Relaxed structures: CoSi

In CoSi, a fraction x of the Si atoms was replaced by Ge. Every composition used one cell of 8 atoms with 4 of these sites, and the atoms and the lattice relaxed.

Co2SiGe (P21), relaxed in PBE:
{"group": "P2_1", "cell": {"a": 4.528, "b": 4.53, "c": 4.544, "beta": 90.62}, "sites": [["Co", "2a", 0.1357, 0.1409, 0.8834], ["Co", "2a", 0.3548, 0.8614, 0.3965], ["Ge", "2a", 0.3399, 0.657, 0.9063], ["Si", "2a", 0.1563, 0.3407, 0.4132]]}
